Magnetic moments of MnI2O6 (P21)

The starting structure is Materials Project mp-554980.

VASP relaxed the atoms and the lattice in PBE+U, with PBE PAW potentials (O, Mn_pv, I), a 520 eV cutoff, Gaussian smearing of 0.05 eV, U = 3.9 eV on Mn d and 4×4×3 k-points along the computed cell's own vectors. r2SCAN was run once at that geometry, with no U, from the same starting spins. The spins are collinear and spin–orbit coupling is left out, so no moment has an orbital part. An atom's moment is the part within a sphere round it, so the atoms' moments needn't add up to the cell's. In a test, such moments on V to Ni lay typically 0.2 to 0.4 μB from measured ordered moments. In a test, a search of spin orders like the one below ended with antiparallel spins for three in four known antiferromagnets, and with parallel ones for seven in eight ferromagnets.

Computing times, on virtual CPUs of a shared Intel Xeon server
Method | k-points | Work | Runs | Total CPU time
PBE+U (VASP) | 4×4×3 | 1 cell of 18 atoms, relaxed | 7 | 96 min
r2SCAN (VASP) | 4×4×3 | 1 cell of 18 atoms, fixed geometry | 1 | 40 min
A total includes any relaxation, mostly from another method's geometry, and further runs for band edges, spin states, other properties or references, whose cells and meshes can differ.

The PBE+U formation energy is against the pure elements, each relaxed by the same method but with no U on Mn. It includes the fitted corrections of Wang et al. (2021) that the Materials Project uses: −0.687 eV for each O and −1.668 eV for each Mn. In a test on known compounds, such values lay typically 0.05 eV per atom from measured enthalpies, and over 0.18 in one case of ten. It doesn't show whether the crystal is stable against other compounds.

Net spin moment of the 18-atom cell: PBE+U gives 0.00 μB, r2SCAN gives 0.00 μB
Formation energy: PBE+U gives −1.167 eV/atom
Volume: PBE+U gives 16.59 Å³ per atom

In PBE+U the state given has antiparallel spins that cancel, and a gap at the computed k-points. Its spins started with sizes of 5 μB on Mn. The crystal was first relaxed from a start with parallel spins, and one other pattern of signs was then tried at that geometry. That lay 4 meV per atom of Mn below the first state, so it was relaxed in its turn and is the one given. The first had parallel spins, with a net moment of 10.00 μB for this cell. So small a difference leaves the true order open. The relaxation kept the symmetry of the atoms and their starting spins. Any distortions of under 0.02 Å were then averaged out.

The crystal is monoclinic (P21). Its 18-atom cell in POSCAR format:
MnI2O6
1.0
5.68 0 -0.0118
0 5.4326 0
-0.0649 0 9.6771
O Mn I
12 2 4
Direct
0.6494 0.3927 0.0604
0.3506 0.8927 0.9396
0.8462 0.96 0.4187
0.1538 0.46 0.5813
0.5101 0.4089 0.3831
0.4899 0.9089 0.6169
0.0531 0.4638 0.9005
0.9469 0.9638 0.0995
0.6035 0.4718 0.7734
0.3965 0.9718 0.2266
0.0353 0.3999 0.3065
0.9647 0.8999 0.6935
0.728 0.1815 0.2454
0.272 0.6815 0.7546
0.2337 0.2594 0.4356
0.7663 0.7594 0.5644
0.7768 0.2867 0.8975
0.2232 0.7867 0.1025

Spin moments in μB, in the same order of atoms:
PBE+U: 0.00 0.00 0.00 0.00 0.01 −0.01 0.00 0.00 0.00 0.00 0.01 −0.01 4.61 −4.61 0.00 0.00 −0.02 0.02
r2SCAN: 0.00 0.00 0.00 0.00 0.02 −0.02 −0.01 0.01 0.00 0.00 0.01 −0.01 4.53 −4.53 0.00 0.00 −0.02 0.02